Relaxed structures: MgAlIn2

Biaxial strain was applied to MgAlIn2 in the (001) plane. Positive strain is tensile. Indices refer to the conventional cell of the ordered crystal (F222). On the tetragonal axes of the simpler crystal in which In and Al aren't told apart, (001) is of the type {001}. The atoms and the rest of the lattice relaxed, so that the only stress is the imposed one.

MgAlIn2 (I-4m2), relaxed in PBEsol (our DFT code):
{"group": "I-4m2", "cell": {"a": 4.358, "c": 9.186}, "sites": [["Al", "2c", 0, 0.5, 0.25], ["In", "2b", 0, 0, 0.5], ["In", "2d", 0, 0.5, 0.75], ["Mg", "2a", 0, 0, 0]]}

MgAlIn2 (I-4m2), relaxed in LDA (GPAW):
{"group": "I-4m2", "cell": {"a": 4.292, "c": 9.081}, "sites": [["Al", "2c", 0, 0.5, 0.25], ["In", "2b", 0, 0, 0.5], ["In", "2d", 0, 0.5, 0.75], ["Mg", "2a", 0, 0, 0]]}

MgAlIn2 (I-4m2), relaxed in TM (VASP):
{"group": "I-4m2", "cell": {"a": 4.333, "c": 9.071}, "sites": [["Al", "2c", 0, 0.5, 0.25], ["In", "2b", 0, 0, 0.5], ["In", "2d", 0, 0.5, 0.75], ["Mg", "2a", 0, 0, 0]]}

MgAlIn2 (I-4m2), relaxed in LAK (VASP):
{"group": "I-4m2", "cell": {"a": 4.421, "c": 9.261}, "sites": [["Al", "2c", 0, 0.5, 0.25], ["In", "2b", 0, 0, 0.5], ["In", "2d", 0, 0.5, 0.75], ["Mg", "2a", 0, 0, 0]]}

MgAlIn2 (I-4m2), relaxed in HSE06 (our DFT code):
{"group": "I-4m2", "cell": {"a": 4.42, "c": 9.163}, "sites": [["Al", "2c", 0, 0.5, 0.25], ["In", "2b", 0, 0, 0.5], ["In", "2d", 0, 0.5, 0.75], ["Mg", "2a", 0, 0, 0]]}

MgAlIn2 (I-4m2), -3% biaxial strain in the (001) plane, relaxed in r2SCAN (our DFT code):
{"group": "I-4m2", "cell": {"a": 4.236, "c": 9.68}, "sites": [["Al", "2c", 0, 0.5, 0.25], ["In", "2b", 0, 0, 0.5], ["In", "2d", 0, 0.5, 0.75], ["Mg", "2a", 0, 0, 0]]}

MgAlIn2 (I-4m2), -3% biaxial strain in the (001) plane, relaxed in PBEsol (our DFT code):
{"group": "I-4m2", "cell": {"a": 4.227, "c": 9.634}, "sites": [["Al", "2c", 0, 0.5, 0.25], ["In", "2b", 0, 0, 0.5], ["In", "2d", 0, 0.5, 0.75], ["Mg", "2a", 0, 0, 0]]}

MgAlIn2 (I-4m2), -3% biaxial strain in the (001) plane, relaxed in LDA (GPAW):
{"group": "I-4m2", "cell": {"a": 4.164, "c": 9.54}, "sites": [["Al", "2c", 0, 0.5, 0.25], ["In", "2b", 0, 0, 0.5], ["In", "2d", 0, 0.5, 0.75], ["Mg", "2a", 0, 0, 0]]}

MgAlIn2 (I-4m2), -3% biaxial strain in the (001) plane, relaxed in TM (VASP):
{"group": "I-4m2", "cell": {"a": 4.202, "c": 9.494}, "sites": [["Al", "2c", 0, 0.5, 0.25], ["In", "2b", 0, 0, 0.5], ["In", "2d", 0, 0.5, 0.75], ["Mg", "2a", 0, 0, 0]]}

MgAlIn2 (I-4m2), -3% biaxial strain in the (001) plane, relaxed in LAK (VASP):
{"group": "I-4m2", "cell": {"a": 4.289, "c": 9.693}, "sites": [["Al", "2c", 0, 0.5, 0.25], ["In", "2b", 0, 0, 0.5], ["In", "2d", 0, 0.5, 0.75], ["Mg", "2a", 0, 0, 0]]}

MgAlIn2 (I-4m2), -3% biaxial strain in the (001) plane, relaxed in HSE06 (our DFT code):
{"group": "I-4m2", "cell": {"a": 4.29, "c": 9.39}, "sites": [["Al", "2c", 0, 0.5, 0.25], ["In", "2b", 0, 0, 0.5], ["In", "2d", 0, 0.5, 0.75], ["Mg", "2a", 0, 0, 0]]}

MgAlIn2 (I-4m2), -1.5% biaxial strain in the (001) plane, relaxed in r2SCAN (our DFT code):
{"group": "I-4m2", "cell": {"a": 4.302, "c": 9.371}, "sites": [["Al", "2c", 0, 0.5, 0.25], ["In", "2b", 0, 0, 0.5], ["In", "2d", 0, 0.5, 0.75], ["Mg", "2a", 0, 0, 0]]}

MgAlIn2 (I-4m2), -1.5% biaxial strain in the (001) plane, relaxed in PBEsol (our DFT code):
{"group": "I-4m2", "cell": {"a": 4.292, "c": 9.341}, "sites": [["Al", "2c", 0, 0.5, 0.25], ["In", "2b", 0, 0, 0.5], ["In", "2d", 0, 0.5, 0.75], ["Mg", "2a", 0, 0, 0]]}

MgAlIn2 (I-4m2), -1.5% biaxial strain in the (001) plane, relaxed in LDA (GPAW):
{"group": "I-4m2", "cell": {"a": 4.229, "c": 9.262}, "sites": [["Al", "2c", 0, 0.5, 0.25], ["In", "2b", 0, 0, 0.5], ["In", "2d", 0, 0.5, 0.75], ["Mg", "2a", 0, 0, 0]]}

MgAlIn2 (I-4m2), -1.5% biaxial strain in the (001) plane, relaxed in TM (VASP):
{"group": "I-4m2", "cell": {"a": 4.267, "c": 9.202}, "sites": [["Al", "2c", 0, 0.5, 0.25], ["In", "2b", 0, 0, 0.5], ["In", "2d", 0, 0.5, 0.75], ["Mg", "2a", 0, 0, 0]]}

MgAlIn2 (I-4m2), -1.5% biaxial strain in the (001) plane, relaxed in LAK (VASP):
{"group": "I-4m2", "cell": {"a": 4.355, "c": 9.39}, "sites": [["Al", "2c", 0, 0.5, 0.25], ["In", "2b", 0, 0, 0.5], ["In", "2d", 0, 0.5, 0.75], ["Mg", "2a", 0, 0, 0]]}

MgAlIn2 (I-4m2), -1.5% biaxial strain in the (001) plane, relaxed in HSE06 (our DFT code):
{"group": "I-4m2", "cell": {"a": 4.356, "c": 9.251}, "sites": [["Al", "2c", 0, 0.5, 0.25], ["In", "2b", 0, 0, 0.5], ["In", "2d", 0, 0.5, 0.75], ["Mg", "2a", 0, 0, 0]]}

MgAlIn2 (I-4m2), +1.5% biaxial strain in the (001) plane, relaxed in r2SCAN (our DFT code):
{"group": "I-4m2", "cell": {"a": 4.433, "c": 9.098}, "sites": [["Al", "2c", 0, 0.5, 0.25], ["In", "2b", 0, 0, 0.5], ["In", "2d", 0, 0.5, 0.75], ["Mg", "2a", 0, 0, 0]]}

MgAlIn2 (I-4m2), +1.5% biaxial strain in the (001) plane, relaxed in PBEsol (our DFT code):
{"group": "I-4m2", "cell": {"a": 4.423, "c": 9.039}, "sites": [["Al", "2c", 0, 0.5, 0.25], ["In", "2b", 0, 0, 0.5], ["In", "2d", 0, 0.5, 0.75], ["Mg", "2a", 0, 0, 0]]}

MgAlIn2 (I-4m2), +1.5% biaxial strain in the (001) plane, relaxed in LDA (GPAW):
{"group": "I-4m2", "cell": {"a": 4.358, "c": 8.928}, "sites": [["Al", "2c", 0, 0.5, 0.25], ["In", "2b", 0, 0, 0.5], ["In", "2d", 0, 0.5, 0.75], ["Mg", "2a", 0, 0, 0]]}

MgAlIn2 (I-4m2), +1.5% biaxial strain in the (001) plane, relaxed in TM (VASP):
{"group": "I-4m2", "cell": {"a": 4.397, "c": 8.911}, "sites": [["Al", "2c", 0, 0.5, 0.25], ["In", "2b", 0, 0, 0.5], ["In", "2d", 0, 0.5, 0.75], ["Mg", "2a", 0, 0, 0]]}

MgAlIn2 (I-4m2), +1.5% biaxial strain in the (001) plane, relaxed in LAK (VASP):
{"group": "I-4m2", "cell": {"a": 4.488, "c": 9.117}, "sites": [["Al", "2c", 0, 0.5, 0.25], ["In", "2b", 0, 0, 0.5], ["In", "2d", 0, 0.5, 0.75], ["Mg", "2a", 0, 0, 0]]}

MgAlIn2 (I-4m2), +1.5% biaxial strain in the (001) plane, relaxed in HSE06 (our DFT code):
{"group": "I-4m2", "cell": {"a": 4.489, "c": 9.068}, "sites": [["Al", "2c", 0, 0.5, 0.25], ["In", "2b", 0, 0, 0.5], ["In", "2d", 0, 0.5, 0.75], ["Mg", "2a", 0, 0, 0]]}

MgAlIn2 (I-4m2), +3% biaxial strain in the (001) plane, relaxed in r2SCAN (our DFT code):
{"group": "I-4m2", "cell": {"a": 4.498, "c": 8.858}, "sites": [["Al", "2c", 0, 0.5, 0.25], ["In", "2b", 0, 0, 0.5], ["In", "2d", 0, 0.5, 0.75], ["Mg", "2a", 0, 0, 0]]}

MgAlIn2 (I-4m2), +3% biaxial strain in the (001) plane, relaxed in PBEsol (our DFT code):
{"group": "I-4m2", "cell": {"a": 4.488, "c": 8.791}, "sites": [["Al", "2c", 0, 0.5, 0.25], ["In", "2b", 0, 0, 0.5], ["In", "2d", 0, 0.5, 0.75], ["Mg", "2a", 0, 0, 0]]}

MgAlIn2 (I-4m2), +3% biaxial strain in the (001) plane, relaxed in LDA (GPAW):
{"group": "I-4m2", "cell": {"a": 4.422, "c": 8.681}, "sites": [["Al", "2c", 0, 0.5, 0.25], ["In", "2b", 0, 0, 0.5], ["In", "2d", 0, 0.5, 0.75], ["Mg", "2a", 0, 0, 0]]}

MgAlIn2 (I-4m2), +3% biaxial strain in the (001) plane, relaxed in TM (VASP):
{"group": "I-4m2", "cell": {"a": 4.462, "c": 8.702}, "sites": [["Al", "2c", 0, 0.5, 0.25], ["In", "2b", 0, 0, 0.5], ["In", "2d", 0, 0.5, 0.75], ["Mg", "2a", 0, 0, 0]]}

MgAlIn2 (I-4m2), +3% biaxial strain in the (001) plane, relaxed in LAK (VASP):
{"group": "I-4m2", "cell": {"a": 4.554, "c": 8.944}, "sites": [["Al", "2c", 0, 0.5, 0.25], ["In", "2b", 0, 0, 0.5], ["In", "2d", 0, 0.5, 0.75], ["Mg", "2a", 0, 0, 0]]}

MgAlIn2 (I-4m2), +3% biaxial strain in the (001) plane, relaxed in HSE06 (our DFT code):
{"group": "I-4m2", "cell": {"a": 4.555, "c": 8.982}, "sites": [["Al", "2c", 0, 0.5, 0.25], ["In", "2b", 0, 0, 0.5], ["In", "2d", 0, 0.5, 0.75], ["Mg", "2a", 0, 0, 0]]}

MgAlIn2 (I-4m2), +3% biaxial strain in the (001) plane, other dimensions held, relaxed in r2SCAN (our DFT code):
{"group": "I-4m2", "cell": {"a": 4.498, "c": 9.227}, "sites": [["Al", "2c", 0, 0.5, 0.25], ["In", "2b", 0, 0, 0.5], ["In", "2d", 0, 0.5, 0.75], ["Mg", "2a", 0, 0, 0]]}

MgAlIn2 (I-4m2), +3% biaxial strain in the (001) plane, other dimensions held, relaxed in PBEsol (our DFT code):
{"group": "I-4m2", "cell": {"a": 4.488, "c": 9.185}, "sites": [["Al", "2c", 0, 0.5, 0.25], ["In", "2b", 0, 0, 0.5], ["In", "2d", 0, 0.5, 0.75], ["Mg", "2a", 0, 0, 0]]}

MgAlIn2 (I-4m2), +3% biaxial strain in the (001) plane, other dimensions held, relaxed in LDA (GPAW):
{"group": "I-4m2", "cell": {"a": 4.422, "c": 9.076}, "sites": [["Al", "2c", 0, 0.5, 0.25], ["In", "2b", 0, 0, 0.5], ["In", "2d", 0, 0.5, 0.75], ["Mg", "2a", 0, 0, 0]]}

MgAlIn2 (I-4m2), +3% biaxial strain in the (001) plane, other dimensions held, relaxed in TM (VASP):
{"group": "I-4m2", "cell": {"a": 4.462, "c": 9.073}, "sites": [["Al", "2c", 0, 0.5, 0.25], ["In", "2b", 0, 0, 0.5], ["In", "2d", 0, 0.5, 0.75], ["Mg", "2a", 0, 0, 0]]}

MgAlIn2 (I-4m2), +3% biaxial strain in the (001) plane, other dimensions held, relaxed in LAK (VASP):
{"group": "I-4m2", "cell": {"a": 4.554, "c": 9.259}, "sites": [["Al", "2c", 0, 0.5, 0.25], ["In", "2b", 0, 0, 0.5], ["In", "2d", 0, 0.5, 0.75], ["Mg", "2a", 0, 0, 0]]}

MgAlIn2 (I-4m2), +3% biaxial strain in the (001) plane, other dimensions held, relaxed in HSE06 (our DFT code):
{"group": "I-4m2", "cell": {"a": 4.555, "c": 9.152}, "sites": [["Al", "2c", 0, 0.5, 0.25], ["In", "2b", 0, 0, 0.5], ["In", "2d", 0, 0.5, 0.75], ["Mg", "2a", 0, 0, 0]]}
